Relaxed structures: LaYNb2O8

Shear strain was applied to LaYNb2O8 between [100] and [010]. The strain is the decrease of the right angle between them, in hundredths of a radian. Indices refer to the conventional cell of the ordered crystal (C2). Only the atoms relaxed in the strained cells.

LaYNb2O8 (C2), +2.25% shear strain between [100] and [010], relaxed in PBEsol (VASP):
12
Lattice="3.4933 -5.5337 -0.0004 3.6187 5.6137 -0.0005 -3.326 -0.0374 3.8765" pbc="T T T"
La 3.534 -1.417 0
Nb 3.592 4.479 0.001
O 5.27 0.436 0.177
O 2.244 3.258 0.4
O 3.274 -3.249 1.643
O 0.236 -0.326 1.73
Nb 1.861 -4.407 1.936
Y 1.921 1.47 1.942
O 3.535 -0.285 2.144
O 0.428 -3.28 2.232
O 1.632 3.248 3.469
O -1.485 0.366 3.703

LaYNb2O8 (C2), +4.5% shear strain between [100] and [010], relaxed in PBEsol (VASP):
12
Lattice="3.4306 -5.4937 -0.0004 3.6814 5.6537 -0.0005 -3.326 -0.0748 3.8765" pbc="T T T"
La 3.512 -1.376 0
Nb 3.626 4.512 0.004
O 5.266 0.495 0.182
O 2.286 3.281 0.394
O 3.235 -3.21 1.645
O 0.231 -0.329 1.726
Nb 1.83 -4.38 1.933
Y 1.949 1.493 1.946
O 3.525 -0.248 2.146
O 0.384 -3.273 2.23
O 1.679 3.263 3.469
O -1.48 0.359 3.703

LaYNb2O8 (C2), +6.75% shear strain between [100] and [010], relaxed in PBEsol (VASP):
12
Lattice="3.3678 -5.4537 -0.0004 3.7441 5.6937 -0.0005 -3.326 -0.1122 3.8765" pbc="T T T"
La 3.488 -1.336 0
Nb 3.656 4.54 0.006
O 5.261 0.556 0.188
O 2.323 3.301 0.389
O 3.199 -3.168 1.647
O 0.227 -0.335 1.718
Nb 1.801 -4.349 1.93
Y 1.978 1.518 1.95
O 0.339 -3.264 2.226
O 3.513 -0.217 2.15
O 1.726 3.276 3.472
O -1.468 0.358 3.701
